Relaxed structures: HfAu4Ga

The outermost plane of Au on both faces of a (100) film of HfAu4Ga was replaced by Ni, Pd or Ag. The film has 18 atoms in its cell. They relaxed, at the in-plane lattice that an earlier step gave it.

A (100) film of HfAu4Ga, about 7 Å thick ({110} on the underlying tetragonal axes), relaxed in PBEsol:
18
Lattice="8.6536 0 0 0 4.8921 0 0 0 17.8981" pbc="T T F"
Au 1.416 0 6.475
Au 7.238 0 6.475
Ga 0 2.446 6.457
Au 2.914 2.446 6.47
Au 5.74 2.446 6.47
Hf 4.327 0 6.605
Hf 0 0 8.949
Au 2.886 0 8.949
Au 5.768 0 8.949
Au 1.395 2.446 8.949
Ga 4.327 2.446 8.949
Au 7.259 2.446 8.949
Hf 4.327 0 11.293
Au 1.416 0 11.423
Au 7.238 0 11.423
Ga 0 2.446 11.441
Au 2.914 2.446 11.428
Au 5.74 2.446 11.428

A (100) film of HfAu4Ga, about 7 Å thick ({110} on the underlying tetragonal axes), with Ni for the outermost Au, relaxed in PBEsol:
18
Lattice="8.6536 0 0 0 4.8921 0 0 0 17.9832" pbc="T T F"
Hf 4.327 0 6.687
Ga 0 2.446 6.711
Ni 1.292 0 6.835
Ni 7.361 0 6.835
Ni 3.087 2.446 6.959
Ni 5.567 2.446 6.959
Hf 0 0 8.992
Au 2.871 0 8.992
Au 5.782 0 8.992
Au 1.446 2.446 8.992
Ga 4.327 2.446 8.992
Au 7.207 2.446 8.992
Ni 3.087 2.446 11.024
Ni 5.567 2.446 11.024
Ni 1.292 0 11.148
Ni 7.361 0 11.148
Hf 4.327 0 11.296
Ga 0 2.446 11.272

A (100) film of HfAu4Ga, about 7 Å thick ({110} on the underlying tetragonal axes), with Pd for the outermost Au, relaxed in PBEsol:
18
Lattice="8.6536 0 0 0 4.8921 0 0 0 17.9832" pbc="T T F"
Hf 4.327 0 6.633
Ga 0 2.446 6.635
Pd 1.385 0 6.666
Pd 7.269 0 6.666
Pd 2.954 2.446 6.787
Pd 5.7 2.446 6.787
Hf 0 0 8.992
Au 2.906 0 8.992
Au 5.748 0 8.992
Au 1.386 2.446 8.992
Ga 4.327 2.446 8.992
Au 7.268 2.446 8.992
Pd 2.954 2.446 11.196
Pd 5.7 2.446 11.196
Pd 1.385 0 11.317
Pd 7.269 0 11.317
Ga 0 2.446 11.348
Hf 4.327 0 11.351

A (100) film of HfAu4Ga, about 7 Å thick ({110} on the underlying tetragonal axes), with Ag for the outermost Au, relaxed in PBEsol:
18
Lattice="8.6536 0 0 0 4.8921 0 0 0 17.9832" pbc="T T F"
Ag 1.405 0 6.458
Ag 7.249 0 6.458
Ga 0 2.446 6.544
Ag 2.884 2.446 6.559
Ag 5.769 2.446 6.559
Hf 4.327 0 6.715
Hf 0 0 8.992
Au 2.832 0 8.992
Au 5.821 0 8.992
Au 1.401 2.446 8.992
Ga 4.327 2.446 8.992
Au 7.252 2.446 8.992
Hf 4.327 0 11.268
Ga 0 2.446 11.439
Ag 2.884 2.446 11.424
Ag 5.769 2.446 11.424
Ag 1.405 0 11.525
Ag 7.249 0 11.525
